Crystal record: AgPt7 (Fm-3m)

This crystal was modelled from LiPt7 (Fm-3m) by replacing Li by Ga, then replacing Ga by Ag.

How was it computed?
PBEsol: plane-wave DFT (VASP), gave the structure
PET-OMat-S: machine-learned potential, relaxed for itself

Computing times, on virtual CPUs of a shared server
Method | k-points | One run
PBEsol (VASP) | 8×8×8 | 1.7 min on 1 CPU
PET-OMat-S | n/a | under 1 s on 1 CPU
One run is the wall time to compute the 8-atom cell from scratch, at fixed geometry with those k-points, plus any analysis of its bands, orbitals and charges, which differs between methods.

The density of states is a broadened average over interpolated bands, and can be 20% or more from the value at the Fermi level itself. In a related crystal, the density of states at E_F still moved on a denser k-mesh.

Where are the atoms?
The crystal is cubic (Fm-3m). Its primitive cell in POSCAR format:
AgPt7
1.0
0 3.9247 3.9247
3.9247 0 3.9247
3.9247 3.9247 0
Ag Pt
1 7
Direct
0.5 0.5 0.5
0 0 0
0 0.5 0
0.5 0 0
0 0.5 0.5
0.5 0 0.5
0 0 0.5
0.5 0.5 0

What is known of its stability?
At 0 K, PET-OMat-S finds no imaginary vibration in a supercell of 64 atoms.

What does the calculation predict?
Formation energy (eV/atom): PBEsol gives −0.008, PET-OMat-S gives −0.008
Volume per atom (Å³): PBEsol gives 15.11, PET-OMat-S gives 15.74
Bulk modulus (GPa): PBEsol gives 268, PET-OMat-S gives 224
Density of states at E_F (states/eV per atom): PBEsol gives 1.23
Shear modulus (GPa): PBEsol gives 82, PET-OMat-S gives 56

It has no band gap in PBEsol, and the states at the Fermi level are mainly Pt d. The tight-binding model GFN1-xTB disagrees on the volume per atom, giving 17.25 Å³.